Relaxed structures: TiTaNbC3

One point defect at a time was put into TiTaNbC3: C vacancy (site 2 of 3); Nb-on-Ti antisite. The perfect cell has 30 atoms. Its lattice was held, and the atoms relaxed.

TiTaNbC3 (Imm2), relaxed in PBEsol (Quantum ESPRESSO):
{"group": "Imm2", "cell": {"a": 3.112, "b": 4.395, "c": 9.328}, "sites": [["C", "2b", 0, 0.5, 0.0014], ["C", "2b", 0, 0.5, 0.3358], ["C", "2b", 0, 0.5, 0.6626], ["Nb", "2a", 0, 0, 0.3348], ["Ta", "2a", 0, 0, 0.6655], ["Ti", "2a", 0, 0, 0.9998]]}

A neutral C vacancy (site 2 of 3) in TiTaNbC3 (Imm2), 30-atom cell, relaxed in PBEsol (Quantum ESPRESSO):
29
Lattice="-4.6679 -2.1977 -4.6639 -4.6679 -2.1977 4.6639 -6.2238 4.3954 0" pbc="T T T"
C -7.764 0.002 -4.65
C -9.347 2.205 -3.163
C -6.233 -2.185 -3.146
Ta -9.328 -0.003 -3.106
Ta -6.283 0.013 -3.05
Nb -7.714 -2.211 -1.611
Nb -4.678 -2.199 -1.558
Nb -7.78 2.198 -1.57
C -10.882 -0.006 -1.515
C -7.768 -0.013 -1.535
C -4.668 0 -1.538
C -6.239 -2.2 0.014
Ti -12.448 0 0.001
Ti -6.226 0.002 0
Ti -3.11 -0.002 0
Ti -9.318 0.098 0.001
C -9.339 2.18 0.013
C -6.221 2.216 0.013
Ti -6.242 4.297 0.001
C -10.881 -0.007 1.501
C -7.771 -0.012 1.518
C -4.668 0 1.525
Ta -7.721 -2.211 1.614
Ta -4.675 -2.195 1.558
Ta -7.78 2.198 1.57
C -6.236 -2.185 3.129
Nb -9.326 0.001 3.106
Nb -6.29 0.014 3.052
C -9.345 2.204 3.149

A neutral Nb-on-Ti antisite in TiTaNbC3 (Imm2), 30-atom cell, relaxed in PBEsol (Quantum ESPRESSO):
30
Lattice="-4.6679 -2.1977 -4.6639 -4.6679 -2.1977 4.6639 -6.2238 4.3954 0" pbc="T T T"
C -7.78 0 -4.649
C -6.244 -2.196 -3.131
Ta -9.331 -0.009 -3.116
Ta -6.229 0.009 -3.116
C -9.316 2.196 -3.131
Nb -7.774 -2.192 -1.546
Nb -4.668 -2.198 -1.536
C -10.892 0.002 -1.533
C -7.78 0 -1.531
C -4.668 -0.002 -1.533
Nb -7.785 2.192 -1.546
C -9.336 -2.167 0.015
C -6.223 -2.198 0.013
Ti -12.439 -0.004 -0.003
Ti -9.335 -0.004 -0.002
Ti -6.225 0.004 -0.002
Ti -3.12 0.004 -0.003
C -9.336 2.198 0.013
C -6.224 2.167 0.015
Ta -4.668 -2.198 1.536
C -10.892 0.002 1.518
C -7.78 0 1.515
C -4.667 -0.002 1.518
Ta -7.773 -2.19 1.551
Ta -7.787 2.19 1.551
C -6.243 -2.196 3.117
Nb -9.33 -0.007 3.121
Nb -6.23 0.007 3.121
C -9.317 2.196 3.117
Nb -4.668 -2.198 4.658
